Relaxed structures: NiBiTe

In NiBiTe, every Ni atom was replaced by V, Co, Cu or Zn. Each began in the structure of NiBiTe, and the atoms and the lattice relaxed within its symmetry.

NiBiTe (Pmn21), relaxed in LDA (GPAW):
{"group": "Pmn2_1", "cell": {"a": 3.903, "b": 5.326, "c": 6.31}, "sites": [["Bi", "2a", 0, 0.0192, 0.0019], ["Ni", "2a", 0, 0.2714, 0.3589], ["Te", "2a", 0, 0.4728, 0.7181]]}

NiBiTe (Pmn21), relaxed in BEEF-vdW (VASP):
{"group": "Pmn2_1", "cell": {"a": 4.055, "b": 5.508, "c": 6.563}, "sites": [["Bi", "2a", 0, 0.0199, 0], ["Ni", "2a", 0, 0.2727, 0.3591], ["Te", "2a", 0, 0.4699, 0.7199]]}

VBiTe (Pmn21), spin-polarized, not the ground state, relaxed in PBEsol (our DFT code):
{"group": "Pmn2_1", "cell": {"a": 3.499, "b": 6.07, "c": 6.898}, "sites": [["Bi", "2a", 0, 0.0496, 0.0052], ["Te", "2a", 0, 0.4356, 0.719], ["V", "2a", 0, 0.2738, 0.3547]]}

VBiTe (Pmn21), spin-polarized, not the ground state, relaxed in BEEF-vdW (VASP):
{"group": "Pmn2_1", "cell": {"a": 3.628, "b": 6.199, "c": 7.073}, "sites": [["Bi", "2a", 0, 0.0491, 0.0031], ["Te", "2a", 0, 0.4349, 0.7218], ["V", "2a", 0, 0.2759, 0.354]]}

VBiTe (Pmn21), spin-polarized, not the ground state, relaxed in r2SCAN+rVV10 (our DFT code):
{"group": "Pmn2_1", "cell": {"a": 3.68, "b": 6.021, "c": 7.003}, "sites": [["Bi", "2a", 0, 0.0529, 0.0005], ["Te", "2a", 0, 0.4294, 0.7245], ["V", "2a", 0, 0.2748, 0.3539]]}

VBiTe (Pmn21), spin-polarized, not the ground state, relaxed in HSE06 (our DFT code):
{"group": "Pmn2_1", "cell": {"a": 3.678, "b": 6.109, "c": 7.153}, "sites": [["Bi", "2a", 0, 0.0668, 0.9983], ["Te", "2a", 0, 0.4217, 0.7267], ["V", "2a", 0, 0.2819, 0.3539]]}

VBiTe (Pmn21), spin-polarized, not the ground state, relaxed in LDA (CP2K):
{"group": "Pmn2_1", "cell": {"a": 3.492, "b": 6.037, "c": 6.853}, "sites": [["Bi", "2a", 0, 0.0491, 0.0048], ["Te", "2a", 0, 0.4395, 0.7185], ["V", "2a", 0, 0.2713, 0.3556]]}

CoBiTe (Pmn21), relaxed in PBEsol (our DFT code):
{"group": "Pmn2_1", "cell": {"a": 3.837, "b": 5.363, "c": 6.288}, "sites": [["Bi", "2a", 0, 0.0204, 0.0037], ["Co", "2a", 0, 0.2701, 0.3583], ["Te", "2a", 0, 0.4696, 0.7169]]}

CoBiTe (Pmn21), relaxed in BEEF-vdW (VASP):
{"group": "Pmn2_1", "cell": {"a": 3.927, "b": 5.495, "c": 6.446}, "sites": [["Bi", "2a", 0, 0.0209, 0.0028], ["Co", "2a", 0, 0.2706, 0.3584], ["Te", "2a", 0, 0.4676, 0.7177]]}

CoBiTe (Pmn21), relaxed in r2SCAN+rVV10 (our DFT code):
{"group": "Pmn2_1", "cell": {"a": 3.887, "b": 5.36, "c": 6.323}, "sites": [["Bi", "2a", 0, 0.0195, 0.0021], ["Co", "2a", 0, 0.2674, 0.3579], ["Te", "2a", 0, 0.4675, 0.719]]}

CoBiTe (Pmn21), relaxed in HSE06 (our DFT code):
{"group": "Pmn2_1", "cell": {"a": 3.905, "b": 5.341, "c": 6.322}, "sites": [["Bi", "2a", 0, 0.0197, 0.0001], ["Co", "2a", 0, 0.2665, 0.3572], ["Te", "2a", 0, 0.4647, 0.7216]]}

CoBiTe (Pmn21), relaxed in LDA (CP2K):
{"group": "Pmn2_1", "cell": {"a": 3.825, "b": 5.366, "c": 6.285}, "sites": [["Bi", "2a", 0, 0.0222, 0.003], ["Co", "2a", 0, 0.2678, 0.3586], ["Te", "2a", 0, 0.4689, 0.7173]]}

CuBiTe (Pmn21), relaxed in PBEsol (our DFT code):
{"group": "Pmn2_1", "cell": {"a": 4.058, "b": 5.44, "c": 6.668}, "sites": [["Bi", "2a", 0, 0.0197, 0.9978], ["Cu", "2a", 0, 0.2803, 0.3571], ["Te", "2a", 0, 0.4606, 0.724]]}

CuBiTe (Pmn21), relaxed in BEEF-vdW (VASP):
{"group": "Pmn2_1", "cell": {"a": 4.19, "b": 5.58, "c": 6.892}, "sites": [["Bi", "2a", 0, 0.0194, 0.9935], ["Cu", "2a", 0, 0.2838, 0.3573], ["Te", "2a", 0, 0.4558, 0.7281]]}

CuBiTe (Pmn21), relaxed in r2SCAN+rVV10 (our DFT code):
{"group": "Pmn2_1", "cell": {"a": 4.075, "b": 5.48, "c": 6.715}, "sites": [["Bi", "2a", 0, 0.0218, 0.9955], ["Cu", "2a", 0, 0.2774, 0.3575], ["Te", "2a", 0, 0.4578, 0.726]]}

CuBiTe (Pmn21), relaxed in HSE06 (our DFT code):
{"group": "Pmn2_1", "cell": {"a": 4.121, "b": 5.468, "c": 6.786}, "sites": [["Bi", "2a", 0, 0.0187, 0.9935], ["Cu", "2a", 0, 0.2871, 0.3565], ["Te", "2a", 0, 0.4503, 0.7289]]}

CuBiTe (Pmn21), relaxed in LDA (CP2K):
{"group": "Pmn2_1", "cell": {"a": 4.038, "b": 5.436, "c": 6.657}, "sites": [["Bi", "2a", 0, 0.0223, 0.9975], ["Cu", "2a", 0, 0.276, 0.3575], ["Te", "2a", 0, 0.4607, 0.7239]]}

ZnBiTe (Pmn21), relaxed in PBEsol (our DFT code):
{"group": "Pmn2_1", "cell": {"a": 3.921, "b": 5.956, "c": 6.903}, "sites": [["Bi", "2a", 0, 0.0385, 0.0001], ["Te", "2a", 0, 0.4203, 0.7315], ["Zn", "2a", 0, 0.2947, 0.3474]]}

ZnBiTe (Pmn21), relaxed in LDA (GPAW):
{"group": "Pmn2_1", "cell": {"a": 3.883, "b": 5.85, "c": 6.844}, "sites": [["Bi", "2a", 0, 0.0389, 0.9995], ["Te", "2a", 0, 0.424, 0.7307], ["Zn", "2a", 0, 0.2914, 0.3487]]}

ZnBiTe (Pmn21), relaxed in r2SCAN+rVV10 (our DFT code):
{"group": "Pmn2_1", "cell": {"a": 3.954, "b": 5.976, "c": 6.957}, "sites": [["Bi", "2a", 0, 0.0443, 0.9964], ["Te", "2a", 0, 0.4237, 0.7335], ["Zn", "2a", 0, 0.2902, 0.349]]}

ZnBiTe (Pmn21), held on the lattice of NiBiTe, relaxed in r2SCAN (our DFT code):
{"group": "Pmn2_1", "cell": {"a": 3.999, "b": 5.425, "c": 6.454}, "sites": [["Bi", "2a", 0, 0.0237, 0.0018], ["Te", "2a", 0, 0.4348, 0.7289], ["Zn", "2a", 0, 0.284, 0.3482]]}

ZnBiTe (Pmn21), held on the lattice of NiBiTe, relaxed in PBEsol (our DFT code):
{"group": "Pmn2_1", "cell": {"a": 3.952, "b": 5.381, "c": 6.379}, "sites": [["Bi", "2a", 0, 0.0168, 0.0054], ["Te", "2a", 0, 0.4329, 0.7282], ["Zn", "2a", 0, 0.2889, 0.3453]]}

ZnBiTe (Pmn21), held on the lattice of NiBiTe, relaxed in BEEF-vdW (VASP):
{"group": "Pmn2_1", "cell": {"a": 4.055, "b": 5.508, "c": 6.562}, "sites": [["Bi", "2a", 0, 0.0191, 0.0043], ["Te", "2a", 0, 0.4301, 0.7294], ["Zn", "2a", 0, 0.2908, 0.3453]]}

ZnBiTe (Pmn21), held on the lattice of NiBiTe, relaxed in r2SCAN+rVV10 (our DFT code):
{"group": "Pmn2_1", "cell": {"a": 3.972, "b": 5.402, "c": 6.424}, "sites": [["Bi", "2a", 0, 0.0231, 0.0025], ["Te", "2a", 0, 0.4347, 0.7285], ["Zn", "2a", 0, 0.2841, 0.3479]]}

ZnBiTe (Pmn21), held on the lattice of NiBiTe, relaxed in HSE06 (our DFT code):
{"group": "Pmn2_1", "cell": {"a": 3.995, "b": 5.378, "c": 6.407}, "sites": [["Bi", "2a", 0, 0.0223, 0.0021], ["Te", "2a", 0, 0.4334, 0.7299], ["Zn", "2a", 0, 0.288, 0.3469]]}

ZnBiTe (Pmn21), held on the lattice of NiBiTe, relaxed in LDA (CP2K):
{"group": "Pmn2_1", "cell": {"a": 3.921, "b": 5.377, "c": 6.35}, "sites": [["Bi", "2a", 0, 0.0223, 0.0029], ["Te", "2a", 0, 0.4363, 0.7284], ["Zn", "2a", 0, 0.283, 0.3476]]}
